Relaxed structures: VIrCoGa

In VIrCoGa, one Co atom in 8 was replaced by Pd, Pt or Au. All runs used one cell of 32 atoms, in which the atoms and the lattice relaxed.

Pd substituting for Co in VIrCoGa (F-43m), 1 in 8, spin-polarized, relaxed in r2SCAN:
{"group": "F-43m", "cell": {"a": 11.902}, "sites": [["Co", "4c", 0.25, 0.25, 0.25], ["Co", "24f", 0, 0, 0.2489], ["Ga", "16e", 0.1231, 0.1231, 0.8769], ["Ga", "16e", 0.1252, 0.1252, 0.3748], ["Ir", "4a", 0, 0, 0], ["Ir", "4b", 0, 0, 0.5], ["Ir", "24g", 0.0006, 0.25, 0.25], ["Pd", "4d", 0.25, 0.25, 0.75], ["V", "16e", 0.1217, 0.1217, 0.6217], ["V", "16e", 0.125, 0.125, 0.125]]}

Pd substituting for Co in VIrCoGa (F-43m), 1 in 8, spin-polarized, relaxed in PBEsol:
{"group": "F-43m", "cell": {"a": 11.832}, "sites": [["Co", "4c", 0.25, 0.25, 0.25], ["Co", "24f", 0, 0, 0.249], ["Ga", "16e", 0.1231, 0.1231, 0.8769], ["Ga", "16e", 0.1255, 0.1255, 0.3745], ["Ir", "4a", 0, 0, 0], ["Ir", "4b", 0, 0, 0.5], ["Ir", "24g", 0.0004, 0.25, 0.25], ["Pd", "4d", 0.25, 0.25, 0.75], ["V", "16e", 0.1215, 0.1215, 0.6215], ["V", "16e", 0.1252, 0.1252, 0.1252]]}

Pt substituting for Co in VIrCoGa (F-43m), 1 in 8, spin-polarized, relaxed in r2SCAN:
{"group": "F-43m", "cell": {"a": 11.908}, "sites": [["Co", "4c", 0.25, 0.25, 0.25], ["Co", "24f", 0, 0, 0.2485], ["Ga", "16e", 0.1226, 0.1226, 0.8774], ["Ga", "16e", 0.1251, 0.1251, 0.3749], ["Ir", "4a", 0, 0, 0], ["Ir", "4b", 0, 0, 0.5], ["Ir", "24g", 0.0006, 0.25, 0.25], ["Pt", "4d", 0.25, 0.25, 0.75], ["V", "16e", 0.1212, 0.1212, 0.6212], ["V", "16e", 0.1252, 0.1252, 0.1252]]}

Pt substituting for Co in VIrCoGa (F-43m), 1 in 8, spin-polarized, relaxed in PBEsol:
{"group": "F-43m", "cell": {"a": 11.839}, "sites": [["Co", "4c", 0.25, 0.25, 0.25], ["Co", "24f", 0, 0, 0.2488], ["Ga", "16e", 0.1222, 0.1222, 0.8778], ["Ga", "16e", 0.1256, 0.1256, 0.3744], ["Ir", "4a", 0, 0, 0], ["Ir", "4b", 0, 0, 0.5], ["Ir", "24g", 0.0003, 0.25, 0.75], ["Pt", "4d", 0.25, 0.25, 0.75], ["V", "16e", 0.1208, 0.1208, 0.6208], ["V", "16e", 0.1254, 0.1254, 0.1254]]}

Au substituting for Co in VIrCoGa (F-43m), 1 in 8, spin-polarized, relaxed in r2SCAN:
{"group": "F-43m", "cell": {"a": 11.933}, "sites": [["Au", "4d", 0.25, 0.25, 0.75], ["Co", "4c", 0.25, 0.25, 0.25], ["Co", "24f", 0, 0, 0.2486], ["Ga", "16e", 0.1217, 0.1217, 0.8783], ["Ga", "16e", 0.1251, 0.1251, 0.3749], ["Ir", "4a", 0, 0, 0], ["Ir", "4b", 0, 0, 0.5], ["Ir", "24g", 0.0014, 0.25, 0.25], ["V", "16e", 0.1204, 0.1204, 0.6204], ["V", "16e", 0.1252, 0.1252, 0.1252]]}

Au substituting for Co in VIrCoGa (F-43m), 1 in 8, spin-polarized, relaxed in PBEsol:
{"group": "F-43m", "cell": {"a": 11.861}, "sites": [["Au", "4d", 0.25, 0.25, 0.75], ["Co", "4c", 0.25, 0.25, 0.25], ["Co", "24f", 0, 0, 0.2487], ["Ga", "16e", 0.1219, 0.1219, 0.8781], ["Ga", "16e", 0.1255, 0.1255, 0.3745], ["Ir", "4a", 0, 0, 0], ["Ir", "4b", 0, 0, 0.5], ["Ir", "24g", 0.0013, 0.25, 0.25], ["V", "16e", 0.1207, 0.1207, 0.6207], ["V", "16e", 0.1258, 0.1258, 0.1258]]}
